Relaxed structures: Cu2Si

In Cu2Si, every Cu atom was replaced by Pd, Ag or Pt. Each began in the structure of Cu2Si, and the atoms and the lattice relaxed within its symmetry.

Cu2Si (Immm), relaxed in PBEsol (VASP):
{"group": "Immm", "cell": {"a": 2.737, "b": 3.522, "c": 7.397}, "sites": [["Cu", "4i", 0, 0, 0.3328], ["Si", "2a", 0, 0, 0]]}

Cu2Si (Immm), relaxed in vdW-DF2 (VASP) (doubtful: it relaxed to a cell whose proportions differ from the given one's by over 8%):
{"group": "Immm", "cell": {"a": 3.089, "b": 3.612, "c": 7.507}, "sites": [["Cu", "4i", 0, 0, 0.3308], ["Si", "2a", 0, 0, 0]]}

Cu2Si (Immm), relaxed in LDA (GPAW):
{"group": "Immm", "cell": {"a": 2.736, "b": 3.472, "c": 7.322}, "sites": [["Cu", "4i", 0, 0, 0.3325], ["Si", "2a", 0, 0, 0]]}

Pd2Si (I4/mmm), relaxed in vdW-DF2 (VASP):
{"group": "I4/mmm", "cell": {"a": 3.066, "c": 10.102}, "sites": [["Pd", "4e", 0, 0, 0.3579], ["Si", "2a", 0, 0, 0]]}

Pd2Si (I4/mmm), relaxed in LDA (GPAW):
{"group": "I4/mmm", "cell": {"a": 2.926, "c": 9.47}, "sites": [["Pd", "4e", 0, 0, 0.3556], ["Si", "2a", 0, 0, 0]]}

Ag2Si (Immm), unstable to distortion according to a learned potential, relaxed in PBEsol (VASP):
{"group": "Immm", "cell": {"a": 2.944, "b": 3.951, "c": 8.257}, "sites": [["Ag", "4i", 0, 0, 0.3339], ["Si", "2a", 0, 0, 0]]}

Ag2Si (Immm), unstable to distortion according to a learned potential, relaxed in LDA (GPAW):
{"group": "Immm", "cell": {"a": 2.932, "b": 3.901, "c": 8.175}, "sites": [["Ag", "4i", 0, 0, 0.3336], ["Si", "2a", 0, 0, 0]]}

Pt2Si (I4/mmm), unstable to distortion according to a learned potential, relaxed in r2SCAN (VASP):
{"group": "I4/mmm", "cell": {"a": 2.957, "c": 9.913}, "sites": [["Pt", "4e", 0, 0, 0.3597], ["Si", "2a", 0, 0, 0]]}

Pt2Si (I4/mmm), unstable to distortion according to a learned potential, relaxed in PBEsol (VASP):
{"group": "I4/mmm", "cell": {"a": 2.954, "c": 9.787}, "sites": [["Pt", "4e", 0, 0, 0.3582], ["Si", "2a", 0, 0, 0]]}

Pt2Si (started in I4/mmm), unstable to distortion according to a learned potential, relaxed in LDA (GPAW):
{"group": "Immm", "cell": {"a": 2.94, "b": 2.942, "c": 9.707}, "sites": [["Pt", "4i", 0, 0, 0.3578], ["Si", "2a", 0, 0, 0]]}

Pt2Si (Immm), held on the lattice of Cu2Si, relaxed in r2SCAN (VASP):
{"group": "Immm", "cell": {"a": 2.726, "b": 3.552, "c": 7.412}, "sites": [["Pt", "4i", 0, 0, 0.3354], ["Si", "2a", 0, 0, 0]]}

Pt2Si (Immm), held on the lattice of Cu2Si, relaxed in PBEsol (VASP):
{"group": "Immm", "cell": {"a": 2.737, "b": 3.522, "c": 7.397}, "sites": [["Pt", "4i", 0, 0, 0.3353], ["Si", "2a", 0, 0, 0]]}

Pt2Si (Immm), held on the lattice of Cu2Si, relaxed in LDA (GPAW):
{"group": "Immm", "cell": {"a": 2.736, "b": 3.472, "c": 7.322}, "sites": [["Pt", "4i", 0, 0, 0.3351], ["Si", "2a", 0, 0, 0]]}
